Relaxed structures: Fe2CoNiB4

One point defect at a time was put into Fe2CoNiB4: Co vacancy; Fe-on-Ni antisite. The perfect cell has 32 atoms. Its lattice was held, and the atoms relaxed.

A neutral Co vacancy in Fe2CoNiB4 (Pm), 32-atom cell, spin-polarized, relaxed in PBE:
31
Lattice="-3.9294 0 -5.2886 4.0161 0 -5.3529 3.9728 -5.9683 -0.0322" pbc="T T T"
Fe 1.576 -1.544 -9.706
Fe -0.402 0 -8.97
B 1.59 -2.987 -8.172
B 1.611 0 -8.197
B 2.529 -4.484 -7.823
B 2.534 -1.493 -7.832
Ni 4.551 -4.537 -7.058
Ni 0.516 -4.51 -7.02
Ni 0.578 -1.431 -7.026
Co 2.539 -2.951 -6.289
Co -1.457 0 -6.243
B 0.532 -2.975 -5.506
B 4.505 -2.994 -5.538
B 0.463 0 -5.46
B -3.44 0 -5.43
B 3.517 -4.465 -5.17
B 3.53 -1.478 -5.172
B -0.443 -4.49 -5.14
B -0.456 -1.503 -5.138
Fe 5.497 -4.502 -4.43
Fe 1.533 -4.424 -4.385
Fe 1.524 -1.466 -4.397
Fe 3.51 -2.966 -3.657
Fe -0.462 -3.002 -3.625
Fe -0.485 0 -3.583
B 1.547 -2.981 -2.851
B 1.544 0 -2.872
B 2.491 -4.476 -2.512
B 2.486 -1.484 -2.502
Ni 0.472 -1.458 -1.699
Co 2.496 -3.018 -0.969

A neutral Fe-on-Ni antisite in Fe2CoNiB4 (Pm), 32-atom cell, spin-polarized, relaxed in PBE:
32
Lattice="-3.9294 0 -5.2886 4.0161 0 -5.3529 3.9728 -5.9683 -0.0322" pbc="T T T"
Fe 1.57 -1.494 -9.689
Fe 3.55 -5.946 -8.969
B 5.565 -5.959 -8.2
B 1.588 -2.991 -8.177
B 2.556 -4.476 -7.781
B 2.532 -1.49 -7.831
Fe 4.539 -4.476 -7.068
Ni 0.536 -1.491 -7.058
Ni 0.542 -4.476 -7.04
Co 2.52 -2.965 -6.277
Co 2.537 -0.031 -6.272
Co -1.453 -0.019 -6.245
B 4.495 -5.966 -5.54
B 0.522 -2.972 -5.495
B 4.495 -2.987 -5.54
B -3.45 -0.012 -5.463
B -0.45 -4.476 -5.164
B 3.525 -4.476 -5.205
B 3.53 -1.5 -5.159
B -0.443 -1.484 -5.127
Fe 1.512 -4.476 -4.388
Fe 5.516 -4.476 -4.424
Fe 1.526 -1.49 -4.368
Fe 3.511 -5.933 -3.658
Fe 3.511 -3.02 -3.658
Fe -0.466 -3.006 -3.616
B 5.517 -5.961 -2.889
B 1.549 -2.994 -2.847
B 2.467 -4.476 -2.465
B 2.489 -1.494 -2.51
Ni 0.493 -1.493 -1.737
Co 2.494 -2.953 -0.951
